Crystal record: LiScAgAl (F-43m)

This crystal was built from LiScAuAl (F-43m) by replacing Au by Ag.

How was it computed?
We optimised the atoms and lattice with plane-wave r2SCAN in our DFT code, keeping the symmetry. For comparison we relaxed it with the hybrid HSE12s (our DFT code), PBEsol (our DFT code) and the machine-learned potential MACE-MPA-0.

Computing times, on virtual CPUs of a shared AMD EPYC server
Method | k-points | One run
r2SCAN (our DFT code) | 10×10×10 | 22 s on 1 CPU
r2SCAN (GPAW) | 10×10×10 | not given
PBEsol (our DFT code) | 10×10×10 | 13 s on 1 CPU
mBEEF (VASP) | 10×10×10 | not given
MS2 (GPAW) | 10×10×10 | not given
HSE06 (our DFT code) | 10×10×10 | 34 s on 6 CPUs
HSE12s (our DFT code) | 10×10×10 | 43 s on 6 CPUs
MACE-MPA-0 | n/a | under 1 s on 1 CPU
One run is the wall time to compute the 4-atom cell from scratch, at fixed geometry with those k-points, plus any analysis of its bands, orbitals and charges, which differs between methods.

HSE12s is a refit of the screened hybrid HSE06, with more exact exchange of half the range.

Where are the atoms?
The crystal is cubic (F-43m). Its primitive cell in fractional coordinates:
a, b, c = 4.567, 4.567, 4.567 Å; α, β, γ = 60°, 60°, 60°
Li 0 0 0
Al 0.25 0.25 0.25
Sc 0.75 0.75 0.75
Ag 0.5 0.5 0.5

What does the calculation predict?
Formation energy (eV/atom): r2SCAN gives −0.365, PBEsol gives −0.372, MACE-MPA-0 gives −0.302
Volume per atom (Å³): r2SCAN gives 16.84, HSE12s gives 17.03, PBEsol gives 16.48, MACE-MPA-0 gives 17.19
Bulk modulus (GPa): HSE12s gives 77, PBEsol gives 82, MACE-MPA-0 gives 70
Shear modulus (GPa): HSE12s gives 52, PBEsol gives 53, MACE-MPA-0 gives 39
Debye temperature from elasticity (K): HSE12s gives 433, PBEsol gives 436, MACE-MPA-0 gives 375
Highest TO phonon at Γ (cm⁻¹): r2SCAN gives 379, HSE12s gives 379, PBEsol gives 380, MACE-MPA-0 gives 360

It has no band gap in r2SCAN. It has none in HSE12s either. RPA@r2SCAN in the program VASP has no result, as it didn't converge within the allowed steps.

What is known of its stability?
At 0 K, r2SCAN finds no imaginary vibration at the zone centre.